Relaxed structures: Y2WMoSi2C

In Y2WMoSi2C, every Si atom was replaced by Ge or Sn. Each began in the structure of Y2WMoSi2C, and the atoms and the lattice relaxed within its symmetry.

Y2WMoGe2C (Cm), relaxed in PBEsol (VASP):
{"group": "Cm", "cell": {"a": 11.035, "b": 3.803, "c": 7.099, "beta": 123.84}, "sites": [["C", "2a", 0.0736, 0.5, 0.2963], ["Ge", "2a", 0.2113, 0.5, 0.9537], ["Ge", "2a", 0.4379, 0, 0.6384], ["Mo", "2a", 0.2788, 0.5, 0.3759], ["W", "2a", 0.3698, 0, 0.2176], ["Y", "2a", 0.0039, 0, 0.0065], ["Y", "2a", 0.1451, 0, 0.5857]]}

Y2WMoSn2C (Cm), relaxed in PBEsol (VASP):
{"group": "Cm", "cell": {"a": 11.398, "b": 3.75, "c": 7.505, "beta": 120.29}, "sites": [["C", "2a", 0.0736, 0.5, 0.2964], ["Mo", "2a", 0.27, 0.5, 0.3607], ["Sn", "2a", 0.2201, 0.5, 0.9439], ["Sn", "2a", 0.4286, 0, 0.6484], ["W", "2a", 0.3792, 0, 0.233], ["Y", "2a", 0.0215, 0, 0.0375], ["Y", "2a", 0.1275, 0, 0.5543]]}

Y2WMoGe2C (Cm), held on the lattice of Y2WMoSi2C, relaxed in r2SCAN (VASP):
{"group": "Cm", "cell": {"a": 11.076, "b": 3.832, "c": 7.131, "beta": 125.57}, "sites": [["C", "2a", 0.0732, 0.5, 0.2961], ["Ge", "2a", 0.2108, 0.5, 0.9541], ["Ge", "2a", 0.4389, 0, 0.6382], ["Mo", "2a", 0.2793, 0.5, 0.3761], ["W", "2a", 0.3692, 0, 0.2175], ["Y", "2a", 0.001, 0, 0.0031], ["Y", "2a", 0.148, 0, 0.5892]]}

Y2WMoGe2C (Cm), held on the lattice of Y2WMoSi2C, relaxed in PBEsol (VASP):
{"group": "Cm", "cell": {"a": 11.03, "b": 3.779, "c": 7.07, "beta": 125.33}, "sites": [["C", "2a", 0.0738, 0.5, 0.2963], ["Ge", "2a", 0.2099, 0.5, 0.9523], ["Ge", "2a", 0.4392, 0, 0.6398], ["Mo", "2a", 0.279, 0.5, 0.3766], ["W", "2a", 0.3696, 0, 0.2169], ["Y", "2a", 0.0018, 0, 0.0045], ["Y", "2a", 0.1472, 0, 0.5878]]}
